NbTiSiGe3 (C2)

This crystal was modelled from WTiSiGe3 (C2; itself made from TiGe2 by substitution) by replacing W by Nb.

The geometry is from r2SCAN (our DFT code, 500 eV cutoff) under symmetry constraints. Values from PBEsol (our DFT code) follow a separate relaxation.

Computing times, on virtual CPUs of a shared AMD EPYC server
Method | k-points | One run
r2SCAN (our DFT code) | 11×11×9 | 3.9 min on 1 CPU
PBEsol (our DFT code) | 11×11×9 | 2.3 min on 1 CPU
MS0 (VASP) | 11×11×9 | not given
SCAN (VASP) | 11×11×9 | not given
HSE06 (our DFT code) | 9×9×7 | 4.4 min on 6 CPUs
HSE12+SOC (our DFT code) | 9×9×7 | 8 min on 16 CPUs
One run is the wall time to compute the 6-atom cell from scratch, at fixed geometry with those k-points, plus any analysis of its bands, orbitals and charges, which differs between methods.

The plasma energy is the unscreened one, from the bands' slopes on the Fermi surface, which was sampled on a fine grid of its own, and not on the k-mesh. It is not the plasmon's energy, which is shifted by transitions between bands. Among metals that have been measured, Drude fits to optical data mostly come within 10% of such values for simple and noble metals. They are up to about 40% lower for transition metals and their compounds, and lower still for strongly correlated ones. The mean over directions is a root mean square. The resistivity is only the part that phonons cause in a perfect, ordered crystal, by the Boltzmann equation with harmonic phonons and no thermal expansion. In tests, half of 74 compounds measured 1.1 to 2 times r2SCAN's value, or 1.2 to 2.1 times PBEsol's, in part from their defects. A quarter measured more, carbides often several times as much, and a few about a third less than was computed. The mean over directions is the inverse of the mean conductivity, and is near a polycrystal's value.

The crystal is monoclinic (C2). Its primitive cell in fractional coordinates:
a, b, c = 4.966, 4.966, 5.031 Å; α, β, γ = 104.25°, 104.25°, 120.07°
Si 0.8443 0.1557 0
Ti 0.4988 0.5012 0
Ge 0.0855 0.9145 0.5
Ge 0.1578 0.8422 0
Ge 0.4117 0.5883 0.5
Nb 0.7519 0.2481 0.5

At 0 K, r2SCAN finds no imaginary vibration in a supercell of 288 atoms.

Formation energy (eV/atom): r2SCAN gives −0.387, PBEsol gives −0.512
Volume per atom (Å³): r2SCAN gives 15.57, PBEsol gives 15.28
Resistivity from phonons at 300 K (mean over directions), in μΩ cm: r2SCAN gives 18.8, PBEsol gives 16.4
Drude plasma energy (mean over directions), in eV: r2SCAN gives 4.26, PBEsol gives 4.19

It has no band gap in r2SCAN, and the states at the Fermi level are mainly Ti d and Nb d. It has none in HSE06 or HSE12+SOC either.